Relaxed structures: Cs3RhF6

The crystal structure of Cs3RhF6 was changed from C2/m to R-3 or Fm-3m. The composition was held, and the atoms and the lattice relaxed within each structure's symmetry.

Cs3RhF6 (C2/m), relaxed in HSE06 (VASP):
{"group": "C2/m", "cell": {"a": 11.499, "b": 6.602, "c": 6.9, "beta": 123.98}, "sites": [["Cs", "2a", 0, 0, 0], ["Cs", "4i", 0.2415, 0, 0.7345], ["F", "4i", 0.1996, 0.5, 0.7695], ["F", "8j", 0.0418, 0.2877, 0.3432], ["Rh", "2d", 0, 0.5, 0.5]]}

Cs3RhF6 (C2/m), relaxed in optB88-vdW (SIESTA):
{"group": "C2/m", "cell": {"a": 11.38, "b": 6.491, "c": 6.912, "beta": 123.86}, "sites": [["Cs", "2a", 0, 0, 0], ["Cs", "4i", 0.2417, 0, 0.7379], ["F", "4i", 0.2033, 0.5, 0.7754], ["F", "8j", 0.0433, 0.2814, 0.3416], ["Rh", "2d", 0, 0.5, 0.5]]}

Cs3RhF6 (R-3), relaxed in HSE06 (VASP):
{"group": "R-3", "cell": {"a": 6.87, "c": 15.959}, "sites": [["Cs", "3a", 0, 0, 0], ["Cs", "6c", 0, 0, 0.2563], ["F", "18f", 0.0698, 0.4731, 0.2384], ["Rh", "3b", 0, 0, 0.5]]}

Cs3RhF6 (R-3), relaxed in PBEsol (GPAW):
{"group": "R-3", "cell": {"a": 6.814, "c": 15.635}, "sites": [["Cs", "3a", 0, 0, 0], ["Cs", "6c", 0, 0, 0.2571], ["F", "18f", 0.066, 0.4682, 0.2399], ["Rh", "3b", 0, 0, 0.5]]}

Cs3RhF6 (R-3), relaxed in optB88-vdW (SIESTA):
{"group": "R-3", "cell": {"a": 6.839, "c": 15.722}, "sites": [["Cs", "3a", 0, 0, 0], ["Cs", "6c", 0, 0, 0.2541], ["F", "18f", 0.0638, 0.4693, 0.24], ["Rh", "3b", 0, 0, 0.5]]}

Cs3RhF6 (Fm-3m), unstable to distortion according to a learned potential, relaxed in PBEsol (GPAW):
{"group": "Fm-3m", "cell": {"a": 9.444}, "sites": [["Cs", "4a", 0, 0, 0], ["Cs", "8c", 0.25, 0.25, 0.25], ["F", "24e", 0, 0, 0.2892], ["Rh", "4b", 0, 0, 0.5]]}

Cs3RhF6 (Fm-3m), unstable to distortion according to a learned potential, relaxed in r2SCAN (VASP):
{"group": "Fm-3m", "cell": {"a": 9.499}, "sites": [["Cs", "4a", 0, 0, 0], ["Cs", "8c", 0.25, 0.25, 0.25], ["F", "24e", 0, 0, 0.2907], ["Rh", "4b", 0, 0, 0.5]]}

Cs3RhF6 (Fm-3m), unstable to distortion according to a learned potential, relaxed in optB88-vdW (SIESTA):
{"group": "Fm-3m", "cell": {"a": 9.488}, "sites": [["Cs", "4a", 0, 0, 0], ["Cs", "8c", 0.25, 0.25, 0.25], ["F", "24e", 0, 0, 0.2885], ["Rh", "4b", 0, 0, 0.5]]}
